Relaxed structures: Sr3AuIn3Ge2

Films of Sr3AuIn3Ge2 with (10-10) faces were cut to different thicknesses. Each has the bulk's composition, and bare surfaces. Indices refer to the conventional cell of the ordered crystal (P-62m). The in-plane lattice was held at the bulk's, and all atoms relaxed.

Sr3AuIn3Ge2 (P-62m), relaxed in PBEsol:
{"group": "P-62m", "cell": {"a": 7.533, "c": 4.628}, "sites": [["Au", "1a", 0, 0, 0], ["Ge", "2d", "1/3", "2/3", 0.5], ["In", "3g", 0, 0.244, 0.5], ["Sr", "3f", 0, 0.5817, 0]]}

The (10-10) surface of Sr3AuIn3Ge2 (P-62m), 6.5 Å film, relaxed in r2SCAN:
9
Lattice="7.6122 0 0 0 4.677 0 0 0 18.4585" pbc="T T F"
Sr 5.448 0 6.421
Ge 7.511 2.338 7.025
In 2.782 2.338 7.454
Sr 0.714 0 9.229
Au 3.888 0 9.229
In 5.783 2.338 9.229
In 2.782 2.338 11.004
Ge 7.511 2.338 11.434
Sr 5.448 0 12.038

The (10-10) surface of Sr3AuIn3Ge2 (P-62m), 6.5 Å film, relaxed in PBEsol:
9
Lattice="7.5333 0 0 0 4.6281 0 0 0 18.4585" pbc="T T F"
Sr 5.372 0 6.468
Ge 7.453 2.314 7.033
In 2.788 2.314 7.538
Sr 0.678 0 9.229
Au 3.833 0 9.229
In 5.696 2.314 9.229
In 2.788 2.314 10.921
Ge 7.453 2.314 11.425
Sr 5.372 0 11.99

The (10-10) surface of Sr3AuIn3Ge2 (P-62m), 13.0 Å film, relaxed in r2SCAN:
18
Lattice="7.6122 0 0 0 4.677 0 0 0 24.9825" pbc="T T F"
Sr 5.471 0 6.476
Ge 7.531 2.338 7.086
In 2.756 2.338 7.535
Sr 0.642 0 9.179
Au 3.856 0 9.236
In 5.712 2.338 9.193
In 2.883 2.338 10.784
Ge -0.001 2.338 11.456
Sr 5.406 0 11.944
Sr 1.6 0 13.038
Ge 3.805 2.338 13.526
In 6.689 2.338 14.198
Au 0.05 0 15.747
Sr 4.448 0 15.804
In 1.906 2.338 15.79
In 6.562 2.338 17.447
Ge 3.725 2.338 17.896
Sr 1.665 0 18.507

The (10-10) surface of Sr3AuIn3Ge2 (P-62m), 13.0 Å film, relaxed in PBEsol:
18
Lattice="7.5333 0 0 0 4.6281 0 0 0 24.9825" pbc="T T F"
Sr 5.404 0 6.533
Ge 7.464 2.314 7.121
In 2.749 2.314 7.605
Sr 0.628 0 9.213
In 5.644 2.314 9.224
Au 3.813 0 9.256
In 2.851 2.314 10.807
Ge 7.532 2.314 11.457
Sr 5.348 0 11.952
Sr 1.581 0 13.031
Ge 3.766 2.314 13.526
In 6.618 2.314 14.175
Au 0.046 0 15.726
Sr 4.395 0 15.77
In 1.878 2.314 15.759
In 6.516 2.314 17.377
Ge 3.698 2.314 17.861
Sr 1.637 0 18.45

The (10-10) surface of Sr3AuIn3Ge2 (P-62m), 19.6 Å film, relaxed in r2SCAN:
27
Lattice="7.6122 0 0 0 4.677 0 0 0 31.5065" pbc="T T F"
Sr 5.466 0 6.462
Ge 7.533 2.338 7.067
In 2.756 2.338 7.491
Sr 0.643 0 9.149
Au 3.855 0 9.23
In 5.713 2.338 9.176
In 2.877 2.338 10.757
Ge 7.608 2.338 11.404
Sr 5.413 0 11.937
Sr 1.589 0 13.01
Ge 3.809 2.338 13.539
In 6.686 2.338 14.151
Sr 4.436 0 15.753
Au 7.609 0 15.753
In 1.855 2.338 15.753
In 6.686 2.338 17.355
Ge 3.809 2.338 17.967
Sr 1.589 0 18.497
Sr 5.413 0 19.569
Ge 7.608 2.338 20.103
In 2.877 2.338 20.75
Au 3.855 0 22.277
In 5.713 2.338 22.331
Sr 0.643 0 22.358
In 2.756 2.338 24.016
Ge 7.533 2.338 24.439
Sr 5.466 0 25.044

The (10-10) surface of Sr3AuIn3Ge2 (P-62m), 19.6 Å film, relaxed in PBEsol:
27
Lattice="7.5333 0 0 0 4.6281 0 0 0 31.5065" pbc="T T F"
Sr 5.403 0 6.55
Ge 7.468 2.314 7.137
In 2.752 2.314 7.601
Sr 0.629 0 9.216
In 5.646 2.314 9.237
Au 3.812 0 9.279
In 2.846 2.314 10.814
Ge 7.529 2.314 11.442
Sr 5.356 0 11.975
Sr 1.571 0 13.035
Ge 3.768 2.314 13.563
In 6.614 2.314 14.166
Sr 4.384 0 15.753
Au 7.529 0 15.753
In 1.836 2.314 15.753
In 6.614 2.314 17.341
Ge 3.768 2.314 17.944
Sr 1.571 0 18.472
Sr 5.356 0 19.532
Ge 7.529 2.314 20.065
In 2.846 2.314 20.693
Au 3.812 0 22.227
Sr 0.629 0 22.291
In 5.646 2.314 22.27
In 2.752 2.314 23.905
Ge 7.468 2.314 24.37
Sr 5.403 0 24.957
